Relaxed structures: Hf4WC5

In Hf4WC5, one Hf atom in 12 (site 1 of 2) was replaced by Ti, Zr or Ta. All runs used one cell of 30 atoms, in which the atoms and the lattice relaxed.

Ti substituting for Hf (site 1 of 2) in Hf4WC5 (R-3m), 1 in 12, relaxed in PBEsol:
30
Lattice="0 5.5477 -0.0001 4.8044 2.7738 -0.0002 -1.6011 -0.9244 -13.0834" pbc="T T T"
C 0 1.85 -13.065
C 1.601 4.623 -13.069
C 3.204 7.397 -13.065
Hf -0.001 0.001 -11.729
Hf 1.602 2.773 -11.729
Hf 3.204 5.549 -11.729
C 0.036 3.719 -10.371
C 3.168 3.719 -10.373
C 1.602 6.432 -10.373
Ti 1.601 4.623 -9.163
Hf 0 1.85 -9.057
Hf 3.203 1.849 -9.057
C 1.602 2.815 -7.769
C 0.035 5.528 -7.769
C 3.168 5.528 -7.769
W 0.079 3.744 -6.563
W 3.126 3.744 -6.564
W 1.602 6.383 -6.564
C 0 1.85 -5.385
C 3.203 1.849 -5.385
C 1.601 4.623 -5.325
Hf 0.001 0 -4.003
Hf 1.602 2.774 -4.004
Hf 3.203 5.548 -4.005
C 1.601 0.925 -2.676
C 0 3.699 -2.676
C 3.203 3.698 -2.676
Hf -0.002 1.85 -1.326
Hf 1.603 4.624 -1.32
Hf 3.203 7.395 -1.326

Zr substituting for Hf (site 1 of 2) in Hf4WC5 (R-3m), 1 in 12, relaxed in PBEsol:
30
Lattice="0 5.5746 0 4.8278 2.7873 0 -1.6092 -0.9291 -13.1439" pbc="T T T"
Hf 1.609 2.79 -11.813
Hf 0.003 5.573 -11.813
Hf 3.216 5.573 -11.813
C 1.609 0.942 -10.461
C -0.011 3.71 -10.462
C 3.23 3.71 -10.461
Hf 0 1.858 -9.152
Hf 3.218 1.858 -9.152
Zr 1.609 4.645 -9.08
C -0.017 0.01 -7.761
C 1.609 2.767 -7.761
C 3.236 5.585 -7.761
W 1.61 1.02 -6.563
W -0.079 3.671 -6.563
W 3.297 3.672 -6.563
C 0 1.858 -5.351
C 3.219 1.858 -5.351
C 1.609 4.646 -5.415
Hf 1.61 2.789 -4.016
Hf 0.002 5.574 -4.016
Hf 3.217 5.574 -4.014
C 1.61 0.93 -2.69
C -0.001 3.716 -2.69
C 3.22 3.716 -2.69
Hf 0.002 1.857 -1.339
Hf 3.219 1.86 -1.339
Hf 1.608 4.645 -1.345
C 0 0 -0.005
C 1.609 2.787 -0.005
C 3.219 5.575 0.001

Ta substituting for Hf (site 1 of 2) in Hf4WC5 (R-3m), 1 in 12, relaxed in PBEsol:
30
Lattice="0.0007 5.5561 0.0008 4.8128 2.7787 0.0015 -1.6073 -0.928 -13.1056" pbc="T T T"
C -0.002 1.85 -13.088
C 3.206 1.851 -13.087
C 1.6 4.628 -13.093
Hf -0.009 0.001 -11.768
Hf 1.601 2.77 -11.768
Hf 3.21 5.557 -11.759
C 0.029 3.721 -10.392
C 3.173 3.718 -10.39
C 1.599 6.445 -10.39
Hf -0.008 1.85 -9.087
Ta 1.593 4.624 -9.122
Hf 3.203 7.402 -9.086
C 1.602 2.797 -7.798
C 0.015 5.544 -7.798
C 3.185 5.543 -7.708
W 1.503 0.985 -6.582
W 3.209 3.587 -6.581
W 0.112 3.768 -6.578
C 0.005 1.853 -5.367
C 3.211 1.856 -5.366
C 1.603 4.629 -5.372
Hf 3.21 5.557 -4.053
Hf 0 0.002 -3.976
Hf 1.606 2.778 -3.975
C 1.6 0.93 -2.684
C 0.006 3.707 -2.682
C 3.21 3.699 -2.683
Hf -0.003 1.855 -1.326
Hf 1.609 4.632 -1.326
Hf 3.21 7.405 -1.324
